NbRhPtZn (I-4m2)

NbRhPtZn was built from NbRhPtCu (I-4m2) by replacing Cu by Zn.

How was it computed?
r2SCAN: meta-GGA DFT, gave the structure
HSE06: hybrid DFT, relaxed for itself

Computing times, on virtual CPUs of a shared Intel Xeon server
Method | k-points | One run
r2SCAN | 12×12×12 | 1.9 min on 1 CPU
r2SCAN+SOC | 12×12×12 | 4.5 min on 1 CPU
HSE06 | 10×10×10 | 80 s on 6 CPUs
One run is the wall time to compute the 4-atom cell from scratch, at fixed geometry with those k-points, plus any analysis of its bands, orbitals and charges, which differs between methods.

The plasma energy is the unscreened one, from the bands' slopes on the Fermi surface, which was sampled on a fine grid of its own, and not on the k-mesh. It is not the plasmon's energy, which is shifted by transitions between bands. Among metals that have been measured, Drude fits to optical data mostly come within 10% of such values for simple and noble metals. They are up to about 40% lower for transition metals and their compounds, and lower still for strongly correlated ones. The mean over directions is a root mean square, and can be far from the value in any one direction: here the values in the basal plane and along c differ by a factor of up to 1.6. Spin-orbit coupling can matter with Pt: in tests on metals with 5d elements, it lowered the plasma energy by 5% typically and 17% at most. The resistivity is only the part that phonons cause in a perfect, ordered crystal, by the Boltzmann equation with harmonic phonons and no thermal expansion. In tests, half of 74 compounds measured 1.1 to 2 times r2SCAN's value, or 1.2 to 2.1 times PBEsol's, in part from their defects. A quarter measured more, carbides often several times as much, and a few about a third less than was computed. Spin-orbit coupling is left out, and can matter with Pt: in tests with Ta, W, Re, Ir and Pt, leaving it out put the resistivity 4 to 36% low. The mean over directions is the inverse of the mean conductivity, and is near a polycrystal's value. HSE06 tends to make a metal's bands too wide and its moments too large, so a GGA is often nearer to measurement.

Where are the atoms?
The crystal is tetragonal (I-4m2). Its primitive cell in JSON:
{"lattice_angstrom": [[-1.9892, 1.9892, 3.764], [1.9892, -1.9892, 3.764], [1.9892, 1.9892, -3.764]], "species": ["Zn", "Nb", "Rh", "Pt"], "fractional": [[0.5, 0.5, 0.0], [0.0, 0.0, 0.0], [0.25, 0.75, 0.5], [0.75, 0.25, 0.5]]}

What is known of its stability?
At 0 K, r2SCAN finds no imaginary vibration in a supercell of 500 atoms.

What does the calculation predict?
Property | r2SCAN | HSE06
Formation energy (eV/atom) | −0.636 | −0.741
Volume per atom (Å³) | 14.89 | 14.81
Resistivity from phonons at 300 K (mean over directions), in μΩ cm | 27.8 | n/a
Drude plasma energy (mean over directions), in eV | 2.98 | n/a

It has no band gap in r2SCAN, and the states at the Fermi level are mainly Nb d and Rh d. It has none in HSE06 either.